Relaxed structures: In2GaAlO6

A uniaxial stress strained In2GaAlO6 along [010]. Positive strain is tensile. Indices refer to the conventional cell of the ordered crystal (Cm). The atoms and the rest of the lattice relaxed, so that the only stress is the imposed one.

In2GaAlO6 (Cm), -1% uniaxial strain along [010], relaxed in PBEsol (VASP):
{"group": "Cm", "cell": {"a": 12.189, "b": 3.096, "c": 6.404, "beta": 106.23}, "sites": [["Al", "2a", 0.1518, 0.5, 0.3162], ["Ga", "2a", 0.4009, 0.5, 0.1948], ["In", "2a", 0.1338, 0, 0.8285], ["In", "2a", 0.3489, 0, 0.6628], ["O", "2a", 0.019, 0.5, 0.7631], ["O", "2a", 0.1599, 0, 0.1534], ["O", "2a", 0.1667, 0, 0.5274], ["O", "2a", 0.3079, 0.5, 0.8988], ["O", "2a", 0.3228, 0.5, 0.4125], ["O", "2a", 0.4883, 0, 0.2425]]}

In2GaAlO6 (Cm), -2% uniaxial strain along [010], relaxed in PBEsol (VASP):
{"group": "Cm", "cell": {"a": 12.236, "b": 3.064, "c": 6.411, "beta": 106.2}, "sites": [["Al", "2a", 0.1519, 0.5, 0.3166], ["Ga", "2a", 0.4004, 0.5, 0.1951], ["In", "2a", 0.1341, 0, 0.8284], ["In", "2a", 0.349, 0, 0.6634], ["O", "2a", 0.0184, 0.5, 0.7624], ["O", "2a", 0.1603, 0, 0.1529], ["O", "2a", 0.167, 0, 0.5274], ["O", "2a", 0.3074, 0.5, 0.8993], ["O", "2a", 0.3228, 0.5, 0.4123], ["O", "2a", 0.4887, 0, 0.2421]]}

In2GaAlO6 (Cm), -3% uniaxial strain along [010], relaxed in PBEsol (VASP):
{"group": "Cm", "cell": {"a": 12.288, "b": 3.033, "c": 6.417, "beta": 106.19}, "sites": [["Al", "2a", 0.1519, 0.5, 0.3169], ["Ga", "2a", 0.4001, 0.5, 0.1958], ["In", "2a", 0.1342, 0, 0.8281], ["In", "2a", 0.3491, 0, 0.6643], ["O", "2a", 0.0178, 0.5, 0.761], ["O", "2a", 0.1604, 0, 0.1523], ["O", "2a", 0.1674, 0, 0.5276], ["O", "2a", 0.3072, 0.5, 0.9], ["O", "2a", 0.3227, 0.5, 0.412], ["O", "2a", 0.4892, 0, 0.2421]]}

In2GaAlO6 (Cm), -3% uniaxial strain along [010], other dimensions held, relaxed in PBEsol (VASP):
{"group": "Cm", "cell": {"a": 12.134, "b": 3.033, "c": 6.399, "beta": 106.24}, "sites": [["Al", "2a", 0.1519, 0.5, 0.3166], ["Ga", "2a", 0.3992, 0.5, 0.1939], ["In", "2a", 0.1356, 0, 0.8294], ["In", "2a", 0.349, 0, 0.6629], ["O", "2a", 0.0185, 0.5, 0.7665], ["O", "2a", 0.1624, 0, 0.1535], ["O", "2a", 0.1658, 0, 0.5261], ["O", "2a", 0.3056, 0.5, 0.8984], ["O", "2a", 0.3234, 0.5, 0.413], ["O", "2a", 0.4886, 0, 0.2398]]}
